Cu2ZnTiS2Se2 (Fmm2)

Cu2ZnTiS2Se2 was derived from Cu2ZnSnS2Se2 (Fmm2) by replacing Sn by Ti.

The geometry is from r2SCAN (our DFT code, 500 eV cutoff) under symmetry constraints. Values from the hybrid HSE06 (our DFT code) and PBEsol (our DFT code) follow a separate relaxation.

Computing times, on virtual CPUs of a shared AMD EPYC server
Method | k-points | One run
r2SCAN (our DFT code) | 8×8×8 | 4 min on 1 CPU
PBEsol (our DFT code) | 8×8×8 | 1.9 min on 1 CPU
HSE06 (our DFT code) | 8×8×8 | 2.6 min on 12 CPUs
CAM-B3LYP (VASP) | 3×3×3 | not given
One run is the wall time to compute the 8-atom cell from scratch, at fixed geometry with those k-points, plus any analysis of its bands, orbitals and charges, which differs between methods. Semilocal runs correct the energies, forces and stresses of CAM-B3LYP (VASP) for a coarse k-mesh, and a single run's time leaves them out.

The formation energy's elemental references include the S8 molecule.

data_Cu2ZnTiS2Se2
_symmetry_space_group_name_H-M 'Fmm2'
_symmetry_Int_Tables_number 42
_cell_length_a 7.745
_cell_length_b 7.768
_cell_length_c 10.802
_cell_angle_alpha 90
_cell_angle_beta 90
_cell_angle_gamma 90
loop_
_atom_site_label
_atom_site_fract_x
_atom_site_fract_y
_atom_site_fract_z
S1 0.2504 0 0.1104
Cu1 0.25 0.25 0.0014
Zn1 0 0 0.2335
Se1 0 0.2567 0.3654
Ti1 0 0 0.7269

Ti has 2 S at 2.31 and 2 Se at 2.41 Å; Zn has 2 S at 2.35 and 2 Se at 2.45 Å; Cu has 2 S at 2.27 and 2 Se at 2.43 Å.

Property | r2SCAN | HSE06 | PBEsol
Band gap (eV) | 0.58 | 1.34 | 0.37
Formation energy (eV/atom) | −0.817 | −0.819 | −0.661
Volume per atom (Å³) | 20.31 | 20.71 | 19.78
Bulk modulus (GPa) | 76 | n/a | 80
Harmonic-mean electron mass (m_e) | 1.170 | 1.126 | 1.111
Harmonic-mean hole mass (m_e) | 0.96 | 0.84 | 0.80

In r2SCAN the gap is indirect; the valence edge is mainly Se p and Cu d; the conduction edge is mainly Ti d. CAM-B3LYP typically makes a semiconductor's gap 2.5 eV too wide. The hybrid CAM-B3LYP in the program VASP disagrees on the band gap, giving 4.08 eV.

At 0 K, PBEsol finds no imaginary vibration at the zone centre.